Relaxed structures: TiWRu3Co3

In TiWRu3Co3, one Ti atom in 4 was replaced by Mg, Zr or Hf. All runs used one cell of 32 atoms, in which the atoms and the lattice relaxed.

TiWRu3Co3 (P-4m2), relaxed in r2SCAN+rVV10+SOC:
{"group": "P-4m2", "cell": {"a": 3.697, "c": 7.361}, "sites": [["Co", "1b", 0.5, 0.5, 0], ["Co", "2g", 0, 0.5, 0.7626], ["Ru", "1c", 0.5, 0.5, 0.5], ["Ru", "2g", 0, 0.5, 0.2425], ["Ti", "1d", 0, 0, 0.5], ["W", "1a", 0, 0, 0]]}

TiWRu3Co3 (P-4m2), relaxed in HISS:
{"group": "P-4m2", "cell": {"a": 3.679, "c": 7.297}, "sites": [["Co", "1b", 0.5, 0.5, 0], ["Co", "2g", 0, 0.5, 0.7656], ["Ru", "1c", 0.5, 0.5, 0.5], ["Ru", "2g", 0, 0.5, 0.2427], ["Ti", "1d", 0, 0, 0.5], ["W", "1a", 0, 0, 0]]}

TiWRu3Co3 (P-4m2), relaxed in HSE06:
{"group": "P-4m2", "cell": {"a": 3.694, "c": 7.325}, "sites": [["Co", "1b", 0.5, 0.5, 0], ["Co", "2g", 0, 0.5, 0.7641], ["Ru", "1c", 0.5, 0.5, 0.5], ["Ru", "2g", 0, 0.5, 0.2429], ["Ti", "1d", 0, 0, 0.5], ["W", "1a", 0, 0, 0]]}

Mg substituting for Ti in TiWRu3Co3 (P-4m2), 1 in 4, relaxed in r2SCAN:
{"group": "I-4m2", "cell": {"a": 7.419, "c": 14.775}, "sites": [["Co", "8h", 0.2496, 0.2504, 0.25], ["Co", "8i", 0, 0.2492, 0.631], ["Co", "8i", 0, 0.2526, 0.1327], ["Mg", "2a", 0, 0, 0], ["Ru", "8g", 0.2485, 0.2485, 0.5], ["Ru", "8i", 0, 0.2493, 0.3712], ["Ru", "8i", 0, 0.2516, 0.8707], ["Ti", "2b", 0, 0, 0.5], ["Ti", "4f", 0, 0.5, 0.0006], ["W", "2c", 0, 0.5, 0.25], ["W", "2d", 0, 0.5, 0.75], ["W", "4e", 0, 0, 0.2493]]}

Mg substituting for Ti in TiWRu3Co3 (P-4m2), 1 in 4, relaxed in PBEsol:
{"group": "I-4m2", "cell": {"a": 7.386, "c": 14.729}, "sites": [["Co", "8h", 0.2496, 0.2504, 0.25], ["Co", "8i", 0, 0.2493, 0.6304], ["Co", "8i", 0, 0.2529, 0.1322], ["Mg", "2a", 0, 0, 0], ["Ru", "8g", 0.2482, 0.2482, 0.5], ["Ru", "8i", 0, 0.2493, 0.3717], ["Ru", "8i", 0, 0.2518, 0.8711], ["Ti", "2b", 0, 0, 0.5], ["Ti", "4f", 0, 0.5, 0.0005], ["W", "2c", 0, 0.5, 0.25], ["W", "2d", 0, 0.5, 0.75], ["W", "4e", 0, 0, 0.2493]]}

Mg substituting for Ti in TiWRu3Co3 (P-4m2), 1 in 4, relaxed in r2SCAN+rVV10+SOC:
{"group": "I-4m2", "cell": {"a": 7.399, "c": 14.732}, "sites": [["Co", "8h", 0.2496, 0.2504, 0.25], ["Co", "8i", 0, 0.2493, 0.6309], ["Co", "8i", 0, 0.2526, 0.1325], ["Mg", "2a", 0, 0, 0], ["Ru", "8g", 0.2487, 0.2487, 0.5], ["Ru", "8i", 0, 0.2493, 0.3713], ["Ru", "8i", 0, 0.2515, 0.8709], ["Ti", "2b", 0, 0, 0.5], ["Ti", "4f", 0, 0.5, 0.0006], ["W", "2c", 0, 0.5, 0.25], ["W", "2d", 0, 0.5, 0.75], ["W", "4e", 0, 0, 0.2494]]}

Mg substituting for Ti in TiWRu3Co3 (P-4m2), 1 in 4, relaxed in HISS:
{"group": "I-4m2", "cell": {"a": 7.379, "c": 14.545}, "sites": [["Co", "8h", 0.2492, 0.2508, 0.25], ["Co", "8i", 0, 0.249, 0.6326], ["Co", "8i", 0, 0.2516, 0.1337], ["Mg", "2a", 0, 0, 0], ["Ru", "8g", 0.2491, 0.2491, 0.5], ["Ru", "8i", 0, 0.2496, 0.3716], ["Ru", "8i", 0, 0.2516, 0.8706], ["Ti", "2b", 0, 0, 0.5], ["Ti", "4f", 0, 0.5, 0.0005], ["W", "2c", 0, 0.5, 0.25], ["W", "2d", 0, 0.5, 0.75], ["W", "4e", 0, 0, 0.2495]]}

Mg substituting for Ti in TiWRu3Co3 (P-4m2), 1 in 4, relaxed in HSE06:
{"group": "I-4m2", "cell": {"a": 7.404, "c": 14.623}, "sites": [["Co", "8h", 0.2495, 0.2505, 0.25], ["Co", "8i", 0, 0.2491, 0.6317], ["Co", "8i", 0, 0.252, 0.1331], ["Mg", "2a", 0, 0, 0], ["Ru", "8g", 0.2488, 0.2488, 0.5], ["Ru", "8i", 0, 0.2494, 0.3714], ["Ru", "8i", 0, 0.2518, 0.8709], ["Ti", "2b", 0, 0, 0.5], ["Ti", "4f", 0, 0.5, 0.0008], ["W", "2c", 0, 0.5, 0.25], ["W", "2d", 0, 0.5, 0.75], ["W", "4e", 0, 0, 0.2493]]}

Zr substituting for Ti in TiWRu3Co3 (P-4m2), 1 in 4, relaxed in r2SCAN:
{"group": "I-4m2", "cell": {"a": 7.441, "c": 14.847}, "sites": [["Co", "8h", 0.2499, 0.2501, 0.25], ["Co", "8i", 0, 0.2485, 0.6321], ["Co", "8i", 0, 0.2537, 0.1331], ["Ru", "8g", 0.2427, 0.2427, 0.5], ["Ru", "8i", 0, 0.25, 0.3698], ["Ru", "8i", 0, 0.2553, 0.8692], ["Ti", "2b", 0, 0, 0.5], ["Ti", "4f", 0, 0.5, 0.5001], ["W", "2c", 0, 0.5, 0.25], ["W", "2d", 0, 0.5, 0.75], ["W", "4e", 0, 0, 0.2483], ["Zr", "2a", 0, 0, 0]]}

Zr substituting for Ti in TiWRu3Co3 (P-4m2), 1 in 4, relaxed in PBEsol:
{"group": "I-4m2", "cell": {"a": 7.409, "c": 14.78}, "sites": [["Co", "8h", 0.2499, 0.2501, 0.25], ["Co", "8i", 0, 0.2486, 0.6314], ["Co", "8i", 0, 0.2537, 0.1326], ["Ru", "8g", 0.2432, 0.2432, 0.5], ["Ru", "8i", 0, 0.25, 0.3705], ["Ru", "8i", 0, 0.2552, 0.8697], ["Ti", "2b", 0, 0, 0.5], ["Ti", "4f", 0, 0.5, 0.5], ["W", "2c", 0, 0.5, 0.25], ["W", "2d", 0, 0.5, 0.75], ["W", "4e", 0, 0, 0.2484], ["Zr", "2a", 0, 0, 0]]}

Zr substituting for Ti in TiWRu3Co3 (P-4m2), 1 in 4, relaxed in r2SCAN+rVV10+SOC:
{"group": "I-4m2", "cell": {"a": 7.423, "c": 14.795}, "sites": [["Co", "8h", 0.2499, 0.2501, 0.25], ["Co", "8i", 0, 0.2485, 0.632], ["Co", "8i", 0, 0.2537, 0.1329], ["Ru", "8g", 0.2428, 0.2428, 0.5], ["Ru", "8i", 0, 0.25, 0.3699], ["Ru", "8i", 0, 0.2553, 0.8693], ["Ti", "2b", 0, 0, 0.5], ["Ti", "4f", 0, 0.5, 0.5001], ["W", "2c", 0, 0.5, 0.25], ["W", "2d", 0, 0.5, 0.75], ["W", "4e", 0, 0, 0.2483], ["Zr", "2a", 0, 0, 0]]}

Zr substituting for Ti in TiWRu3Co3 (P-4m2), 1 in 4, relaxed in HISS:
{"group": "I-4m2", "cell": {"a": 7.374, "c": 14.734}, "sites": [["Co", "8h", 0.25, 0.25, 0.75], ["Co", "8i", 0, 0.249, 0.6338], ["Co", "8i", 0, 0.2519, 0.1336], ["Ru", "8g", 0.241, 0.241, 0.5], ["Ru", "8i", 0, 0.2499, 0.3689], ["Ru", "8i", 0, 0.2552, 0.8691], ["Ti", "2b", 0, 0, 0.5], ["Ti", "4f", 0, 0.5, 0], ["W", "2c", 0, 0.5, 0.25], ["W", "2d", 0, 0.5, 0.75], ["W", "4e", 0, 0, 0.2485], ["Zr", "2a", 0, 0, 0]]}

Zr substituting for Ti in TiWRu3Co3 (P-4m2), 1 in 4, relaxed in HSE06:
{"group": "I-4m2", "cell": {"a": 7.414, "c": 14.739}, "sites": [["Co", "8h", 0.2496, 0.2504, 0.25], ["Co", "8i", 0, 0.2487, 0.6329], ["Co", "8i", 0, 0.2526, 0.1332], ["Ru", "8g", 0.2423, 0.2423, 0.5], ["Ru", "8i", 0, 0.2504, 0.3702], ["Ru", "8i", 0, 0.2549, 0.8692], ["Ti", "2b", 0, 0, 0.5], ["Ti", "4f", 0, 0.5, 0.5006], ["W", "2c", 0, 0.5, 0.25], ["W", "2d", 0, 0.5, 0.75], ["W", "4e", 0, 0, 0.2487], ["Zr", "2a", 0, 0, 0]]}

Hf substituting for Ti in TiWRu3Co3 (P-4m2), 1 in 4, relaxed in r2SCAN:
{"group": "I-4m2", "cell": {"a": 7.439, "c": 14.834}, "sites": [["Co", "8h", 0.2498, 0.2502, 0.25], ["Co", "8i", 0, 0.2485, 0.6321], ["Co", "8i", 0, 0.253, 0.1328], ["Hf", "2a", 0, 0, 0], ["Ru", "8g", 0.2435, 0.2435, 0.5], ["Ru", "8i", 0, 0.25, 0.37], ["Ru", "8i", 0, 0.2547, 0.8695], ["Ti", "2b", 0, 0, 0.5], ["Ti", "4f", 0, 0.5, 0.5001], ["W", "2c", 0, 0.5, 0.25], ["W", "2d", 0, 0.5, 0.75], ["W", "4e", 0, 0, 0.2485]]}

Hf substituting for Ti in TiWRu3Co3 (P-4m2), 1 in 4, relaxed in PBEsol:
{"group": "I-4m2", "cell": {"a": 7.407, "c": 14.772}, "sites": [["Co", "8h", 0.2498, 0.2502, 0.25], ["Co", "8i", 0, 0.2486, 0.6313], ["Co", "8i", 0, 0.2531, 0.1324], ["Hf", "2a", 0, 0, 0], ["Ru", "8g", 0.2439, 0.2439, 0.5], ["Ru", "8i", 0, 0.25, 0.3706], ["Ru", "8i", 0, 0.2546, 0.8699], ["Ti", "2b", 0, 0, 0.5], ["Ti", "4f", 0, 0.5, 0.5], ["W", "2c", 0, 0.5, 0.25], ["W", "2d", 0, 0.5, 0.75], ["W", "4e", 0, 0, 0.2487]]}

Hf substituting for Ti in TiWRu3Co3 (P-4m2), 1 in 4, relaxed in r2SCAN+rVV10+SOC:
{"group": "I-4m2", "cell": {"a": 7.42, "c": 14.781}, "sites": [["Co", "8h", 0.2498, 0.2502, 0.25], ["Co", "8i", 0, 0.2486, 0.6319], ["Co", "8i", 0, 0.2529, 0.1326], ["Hf", "2a", 0, 0, 0], ["Ru", "8g", 0.2438, 0.2438, 0.5], ["Ru", "8i", 0, 0.25, 0.3702], ["Ru", "8i", 0, 0.2545, 0.8696], ["Ti", "2b", 0, 0, 0.5], ["Ti", "4f", 0, 0.5, 0.5001], ["W", "2c", 0, 0.5, 0.25], ["W", "2d", 0, 0.5, 0.75], ["W", "4e", 0, 0, 0.2486]]}

Hf substituting for Ti in TiWRu3Co3 (P-4m2), 1 in 4, relaxed in HISS:
{"group": "I-4m2", "cell": {"a": 7.382, "c": 14.688}, "sites": [["Co", "8h", 0.2498, 0.2502, 0.25], ["Co", "8i", 0, 0.2489, 0.6338], ["Co", "8i", 0, 0.2514, 0.1335], ["Hf", "2a", 0, 0, 0], ["Ru", "8g", 0.2422, 0.2422, 0.5], ["Ru", "8i", 0, 0.2501, 0.3696], ["Ru", "8i", 0, 0.2548, 0.8693], ["Ti", "2b", 0, 0, 0.5], ["Ti", "4f", 0, 0.5, 0.5002], ["W", "2c", 0, 0.5, 0.25], ["W", "2d", 0, 0.5, 0.75], ["W", "4e", 0, 0, 0.2488]]}

Hf substituting for Ti in TiWRu3Co3 (P-4m2), 1 in 4, relaxed in HSE06:
{"group": "I-4m2", "cell": {"a": 7.415, "c": 14.726}, "sites": [["Co", "8h", 0.2495, 0.2505, 0.25], ["Co", "8i", 0, 0.2486, 0.6328], ["Co", "8i", 0, 0.2521, 0.1331], ["Hf", "2a", 0, 0, 0], ["Ru", "8g", 0.2429, 0.2429, 0.5], ["Ru", "8i", 0, 0.2504, 0.3704], ["Ru", "8i", 0, 0.2546, 0.8694], ["Ti", "2b", 0, 0, 0.5], ["Ti", "4f", 0, 0.5, 0.5006], ["W", "2c", 0, 0.5, 0.25], ["W", "2d", 0, 0.5, 0.75], ["W", "4e", 0, 0, 0.2489]]}
